Relaxed structures: Sc3InN4

One point defect at a time was put into Sc3InN4: N vacancy (next to 3 In and 3 Sc); N vacancy (next to 6 Sc); Sc vacancy (site 2 of 2). The perfect cell has 32 atoms. Its lattice was held, and the atoms relaxed.

A neutral N vacancy (next to 3 In and 3 Sc) in Sc3InN4 (R-3m), 32-atom cell, relaxed in PBEsol (Quantum ESPRESSO):
{"group": "R3m", "cell": {"a": 6.403, "c": 31.042}, "sites": [["In", "3a", 0, 0, 0.5008], ["In", "9b", 0.1685, 0.337, 0.8333], ["N", "3a", 0, 0, 0.3754], ["N", "3a", 0, 0, 0.6256], ["N", "3a", 0, 0, 0.8763], ["N", "9b", 0, 0.5, 0.8775], ["N", "9b", 0.0032, 0.5016, 0.1225], ["N", "9b", 0.1668, 0.3336, 0.9589], ["N", "9b", 0.1677, 0.3355, 0.7092], ["Sc", "3a", 0, 0, 0.0007], ["Sc", "3a", 0, 0, 0.2515], ["Sc", "3a", 0, 0, 0.7488], ["Sc", "9b", 0.1674, 0.3348, 0.5843], ["Sc", "9b", 0.1676, 0.3353, 0.3327], ["Sc", "9b", 0.1727, 0.3455, 0.0811]]}

A neutral N vacancy (next to 6 Sc) in Sc3InN4 (R-3m), 32-atom cell, relaxed in PBEsol (Quantum ESPRESSO):
{"group": "R3m", "cell": {"a": 6.403, "c": 31.042}, "sites": [["In", "3a", 0, 0, 0.9999], ["In", "9b", 0.1675, 0.335, 0.3328], ["N", "3a", 0, 0, 0.3781], ["N", "3a", 0, 0, 0.6226], ["N", "3a", 0, 0, 0.8743], ["N", "9b", 0.0019, 0.5009, 0.8744], ["N", "9b", 0.1667, 0.3335, 0.4584], ["N", "9b", 0.1668, 0.3336, 0.9565], ["N", "9b", 0.1679, 0.3357, 0.7112], ["Sc", "3a", 0, 0, 0.2484], ["Sc", "3a", 0, 0, 0.4997], ["Sc", "3a", 0, 0, 0.7517], ["Sc", "9b", 0.0017, 0.5009, 0.2495], ["Sc", "9b", 0.0095, 0.5047, 0.5014], ["Sc", "9b", 0.1718, 0.3436, 0.0825]]}

A neutral Sc vacancy (site 2 of 2) in Sc3InN4 (R-3m), 32-atom cell, relaxed in PBEsol (Quantum ESPRESSO):
{"group": "R-3m", "cell": {"a": 6.403, "c": 31.042}, "sites": [["In", "3b", 0, 0, 0.5], ["In", "9d", 0, 0.5, 0.5], ["N", "6c", 0, 0, 0.1217], ["N", "6c", 0, 0, 0.3738], ["N", "18h", 0.0036, 0.5018, 0.1232], ["N", "18h", 0.019, 0.5095, 0.3774], ["Sc", "6c", 0, 0, 0.2496], ["Sc", "9e", 0, 0.5, 0], ["Sc", "18h", 0.0076, 0.5038, 0.7468]]}
